Crystal record: Pb3Cr2O7 (Cmc21)

The starting structure is that of Ca3Ti2O7 (Cmc21), with Ti replaced by Cr, and Ca replaced by Pb.

VASP relaxed the atoms and the lattice in PBE+U, with PBE PAW potentials (O, Cr_pv, Pb_d), a 520 eV cutoff, Gaussian smearing of 0.05 eV, U = 3.7 eV on Cr d and 4×4×4 k-points along the computed cell's own vectors. r2SCAN was run once at that geometry, with no U, from the same starting spins. Its potential for Cr has the 3p shell in the core. The spins are collinear and spin–orbit coupling is left out, so no moment has an orbital part. An atom's moment is the part within a sphere round it, so the atoms' moments needn't add up to the cell's. In a test, such moments on V to Ni lay typically 0.2 to 0.4 μB from measured ordered moments. In a test, a search of spin orders like the one below ended with antiparallel spins for three in four known antiferromagnets, and with parallel ones for seven in eight ferromagnets.

Computing times, on virtual CPUs of a shared Intel Xeon server
Method | k-points | Work | Runs | Total CPU time
PBE+U (VASP) | 4×4×4 | 1 cell of 24 atoms, relaxed | 6 | 8.3 h
r2SCAN (VASP) | 4×4×4 | 1 cell of 24 atoms, fixed geometry | 1 | 5 h
A total includes any relaxation, mostly from another method's geometry, and further runs for band edges, spin states, other properties or references, whose cells and meshes can differ.

The atoms moved far, or the cell changed much in shape, as it relaxed. So its bonds may not be those of the starting structure. The PBE+U formation energy is against the pure elements, each relaxed by the same method but with no U on Cr. It includes the fitted corrections of Wang et al. (2021) that the Materials Project uses: −0.687 eV for each O and −1.999 eV for each Cr. In a test on known compounds, such values lay typically 0.05 eV per atom from measured enthalpies, and over 0.18 in one case of ten. It doesn't show whether the crystal is stable against other compounds.

Property | Method and value
Net spin moment of the 24-atom cell | PBE+U gives 0.00 μB, r2SCAN gives 0.00 μB
Formation energy | PBE+U gives −1.765 eV/atom
Volume | PBE+U gives 14.41 Å³ per atom

In PBE+U the state given has antiparallel spins that cancel, and a gap at the computed k-points. Its spins started with sizes of 4 μB on Cr. The crystal was first relaxed from a start with parallel spins, and two other patterns of signs were then tried at that geometry. The lower lay 10 meV per atom of Cr below the first state, so it was relaxed in its turn and is the one given. The first had parallel spins, with a net moment of 12.00 μB for this cell. So small a difference leaves the true order open. The relaxation kept the symmetry of the atoms and their starting spins. Any distortions of under 0.02 Å were then averaged out.

The crystal is orthorhombic (Cmc21). Its 24-atom cell in JSON:
{"lattice_angstrom": [[11.8853, -2.6785, 0.0], [11.8853, 2.6785, 0.0], [0.0, 0.0, 5.4333]], "species": ["O", "O", "O", "O", "O", "O", "O", "O", "O", "O", "O", "O", "O", "O", "Cr", "Cr", "Cr", "Cr", "Pb", "Pb", "Pb", "Pb", "Pb", "Pb"], "fractional": [[0.817, 0.9889, 0.1654], [0.183, 0.0111, 0.6654], [0.9889, 0.817, 0.6654], [0.0111, 0.183, 0.1654], [0.3934, 0.4889, 0.2923], [0.6066, 0.5111, 0.7923], [0.4889, 0.3934, 0.7923], [0.5111, 0.6066, 0.2923], [0.1824, 0.4941, 0.0609], [0.8176, 0.5059, 0.5609], [0.1318, 0.8682, 0.9503], [0.8682, 0.1318, 0.4503], [0.5059, 0.8176, 0.0609], [0.4941, 0.1824, 0.5609], [0.8425, 0.3252, 0.4994], [0.1575, 0.6748, 0.9994], [0.3252, 0.8425, 0.9994], [0.6748, 0.1575, 0.4994], [0.7301, 0.2699, 0.0546], [0.2699, 0.7301, 0.5546], [0.4292, 0.9279, 0.4754], [0.5708, 0.0721, 0.9754], [0.0721, 0.5708, 0.4754], [0.9279, 0.4292, 0.9754]]}

Spin moments in μB, in the same order of atoms:
PBE+U: 0.05 −0.05 0.05 −0.05 0.05 −0.05 0.05 −0.05 0.01 −0.01 0.00 0.00 −0.01 0.01 2.91 −2.91 2.91 −2.91 0.00 0.00 0.01 −0.01 −0.01 0.01
r2SCAN: 0.03 −0.03 0.03 −0.03 0.05 −0.05 0.05 −0.05 0.00 0.00 0.00 0.00 0.00 0.00 2.81 −2.81 2.81 −2.81 0.00 0.00 0.01 −0.01 −0.01 0.01